Relaxed structures: Nb2V2C3

In Nb2V2C3, every V atom was replaced by Ti, Zr or W. Each began in the structure of Nb2V2C3, and the atoms and the lattice relaxed within its symmetry.

Nb2V2C3 (R3m), relaxed in r2SCAN+rVV10+SOC:
{"group": "R3m", "cell": {"a": 3.053, "c": 28.882}, "sites": [["C", "3a", 0, 0, 0.0805], ["C", "3a", 0, 0, 0.5074], ["C", "3a", 0, 0, 0.9986], ["Nb", "3a", 0, 0, 0.6237], ["Nb", "3a", 0, 0, 0.7933], ["V", "3a", 0, 0, 0.2084], ["V", "3a", 0, 0, 0.3733]]}

Nb2Ti2C3 (R3m), relaxed in PBEsol:
{"group": "R3m", "cell": {"a": 3.112, "c": 29.397}, "sites": [["C", "3a", 0, 0, 0.0822], ["C", "3a", 0, 0, 0.5046], ["C", "3a", 0, 0, 0.9972], ["Nb", "3a", 0, 0, 0.6259], ["Nb", "3a", 0, 0, 0.792], ["Ti", "3a", 0, 0, 0.2074], ["Ti", "3a", 0, 0, 0.3757]]}

Nb2Ti2C3 (R3m), relaxed in r2SCAN+rVV10+SOC:
{"group": "R3m", "cell": {"a": 3.127, "c": 29.629}, "sites": [["C", "3a", 0, 0, 0.0032], ["C", "3a", 0, 0, 0.4954], ["C", "3a", 0, 0, 0.9175], ["Nb", "3a", 0, 0, 0.208], ["Nb", "3a", 0, 0, 0.3743], ["Ti", "3a", 0, 0, 0.6242], ["Ti", "3a", 0, 0, 0.7925]]}

Nb2Zr2C3 (R3m), relaxed in PBEsol:
{"group": "R3m", "cell": {"a": 3.214, "c": 31.125}, "sites": [["C", "3a", 0, 0, 0.0862], ["C", "3a", 0, 0, 0.5008], ["C", "3a", 0, 0, 0.9941], ["Nb", "3a", 0, 0, 0.6269], ["Nb", "3a", 0, 0, 0.7928], ["Zr", "3a", 0, 0, 0.2079], ["Zr", "3a", 0, 0, 0.3763]]}

Nb2Zr2C3 (R3m), relaxed in r2SCAN+rVV10+SOC:
{"group": "R3m", "cell": {"a": 3.234, "c": 31.342}, "sites": [["C", "3a", 0, 0, 0.0061], ["C", "3a", 0, 0, 0.4993], ["C", "3a", 0, 0, 0.9138], ["Nb", "3a", 0, 0, 0.2072], ["Nb", "3a", 0, 0, 0.3732], ["Zr", "3a", 0, 0, 0.6236], ["Zr", "3a", 0, 0, 0.7919]]}

Nb2W2C3 (R3m), relaxed in PBEsol:
{"group": "R3m", "cell": {"a": 3.062, "c": 30.002}, "sites": [["C", "3a", 0, 0, 0.0028], ["C", "3a", 0, 0, 0.4945], ["C", "3a", 0, 0, 0.917], ["Nb", "3a", 0, 0, 0.2047], ["Nb", "3a", 0, 0, 0.378], ["W", "3a", 0, 0, 0.6271], ["W", "3a", 0, 0, 0.791]]}

Nb2W2C3 (R3m), relaxed in r2SCAN+rVV10+SOC:
{"group": "R3m", "cell": {"a": 3.071, "c": 30.148}, "sites": [["C", "3a", 0, 0, 0.0029], ["C", "3a", 0, 0, 0.4945], ["C", "3a", 0, 0, 0.9169], ["Nb", "3a", 0, 0, 0.2045], ["Nb", "3a", 0, 0, 0.3783], ["W", "3a", 0, 0, 0.6271], ["W", "3a", 0, 0, 0.7909]]}

Nb2Ti2C3 (R3m), held on the lattice of Nb2V2C3, relaxed in r2SCAN:
{"group": "R3m", "cell": {"a": 3.058, "c": 28.94}, "sites": [["C", "3a", 0, 0, 0.0822], ["C", "3a", 0, 0, 0.5054], ["C", "3a", 0, 0, 0.9968], ["Nb", "3a", 0, 0, 0.6242], ["Nb", "3a", 0, 0, 0.7924], ["Ti", "3a", 0, 0, 0.2088], ["Ti", "3a", 0, 0, 0.3752]]}

Nb2Ti2C3 (R3m), held on the lattice of Nb2V2C3, relaxed in PBEsol:
{"group": "R3m", "cell": {"a": 3.041, "c": 28.653}, "sites": [["C", "3a", 0, 0, 0.082], ["C", "3a", 0, 0, 0.5055], ["C", "3a", 0, 0, 0.9971], ["Nb", "3a", 0, 0, 0.6241], ["Nb", "3a", 0, 0, 0.7925], ["Ti", "3a", 0, 0, 0.2089], ["Ti", "3a", 0, 0, 0.375]]}

Nb2Ti2C3 (R3m), held on the lattice of Nb2V2C3, relaxed in r2SCAN+rVV10+SOC:
{"group": "R3m", "cell": {"a": 3.053, "c": 28.882}, "sites": [["C", "3a", 0, 0, 0.0822], ["C", "3a", 0, 0, 0.5054], ["C", "3a", 0, 0, 0.9968], ["Nb", "3a", 0, 0, 0.6241], ["Nb", "3a", 0, 0, 0.7925], ["Ti", "3a", 0, 0, 0.2089], ["Ti", "3a", 0, 0, 0.3751]]}
